Crystal record: BiTaTe2Se2 (P3m1)

BiTaTe2Se2 was derived from BiTaS2Se2 (P3m1; itself made from MoSSe by substitution) by replacing S by Te.

Method
PBE+D3(BJ): plane-wave DFT (our DFT code), gave the structure

Computing times, on virtual CPUs of a shared Intel Xeon (Granite Rapids) server
Method | k-points | One run
PBE+D3(BJ) (our DFT code) | 12×12×3 | 98 s on 1 CPU
r2SCAN (GPAW) | 12×12×3 | not given
One run is the wall time to compute the 6-atom cell from scratch, at fixed geometry with those k-points, plus any analysis of its bands, orbitals and charges, which differs between methods.

A machine-learned potential finds that this structure, once disturbed, distorts and gains at least 6 meV per atom. The density of states is a broadened average over interpolated bands, and can be 20% or more from the value at the Fermi level itself.

Structure
The crystal is trigonal (P3m1). Its primitive cell in POSCAR format:
BiTaTe2Se2
1.0
3.6312 0 0
-1.8156 3.1447 0
0 0 13.6882
Te Se Ta Bi
2 2 1 1
Direct
0.3333 0.6667 0.3651
0.6667 0.3333 0.596
0.6667 0.3333 0.9164
0.3333 0.6667 0.1141
0 0 0.2285
0 0 0.7799

Properties
Formation energy (eV/atom): PBE+D3(BJ) gives −0.244
Volume per atom (Å³): PBE+D3(BJ) gives 26.05
Density of states at E_F (states/eV per atom): PBE+D3(BJ) gives 0.73

It has no band gap in PBE+D3(BJ), and the states at the Fermi level are mainly Ta d and Te p.